Tetragonal ZrAlFe2Ir2Ga2 from first principles

This crystal was modelled from HfTiFe2Ir2Ga2 (P-4m2) by replacing Hf by Zr, then replacing Ti by Al.

Structure relaxed by PBEsol in the program GPAW. Relaxed separately: the machine-learned potential MACE-MPA-0 and r2SCAN (VASP).

Computing times, on virtual CPUs of a shared Intel Xeon server
Method | k-points | One run
PBEsol (GPAW) | 8×8×6 | 84 s on 4 CPUs
r2SCAN (VASP) | 8×8×6 | not given
MACE-MPA-0 | n/a | under 1 s on 1 CPU
PBEsol+DMFT (w2dynamics) | 10×10×8 | not given
One run is the wall time to compute the 8-atom cell from scratch, at fixed geometry with those k-points, plus any analysis of its bands, orbitals and charges, which differs between methods. DMFT's k-points and times are for primitive cells, which can have fewer atoms, and one run covers its bands and all the iterations of its loop.

The properties listed below are for a state with no moment on Fe. The density of states is a broadened average over interpolated bands, and can be 20% or more from the value at the Fermi level itself.

The crystal is tetragonal (P-4m2). Its primitive cell in extended XYZ format, in Å:
8
Lattice="0 -4.2433 0 4.2433 0 0 0 0 6.0618" pbc="T T T"
Al 2.122 -2.122 3.031
Fe 0 -2.122 1.609
Fe 2.122 0 4.453
Ga 2.122 -2.122 0
Ga 0 0 3.031
Zr 0 0 0
Ir 0 -2.122 4.454
Ir 2.122 0 1.608

At 0 K, MACE-MPA-0 finds no imaginary vibration in a supercell of 64 atoms.

Property | Method and value
Formation energy (eV/atom) | PBEsol gives −0.519, MACE-MPA-0 gives −0.450, r2SCAN gives −0.458
Volume per atom (Å³) | PBEsol gives 13.64, MACE-MPA-0 gives 14.36, r2SCAN gives 13.75
Bulk modulus (GPa) | MACE-MPA-0 gives 176
Density of states at E_F (states/eV per atom) | PBEsol gives 0.46, r2SCAN gives 0.31

It has no band gap in PBEsol, and the states at the Fermi level are mainly Fe d. Dynamical mean-field theory (PBEsol+DMFT in w2dynamics; U = 6.6 eV and J = 0.82 eV on Fe d) describes the paramagnet at 600 K. Such results depend on U and J. The paramagnet is a Fermi liquid. It has a mass enhancement of 1.4 and no large unscreened d moment.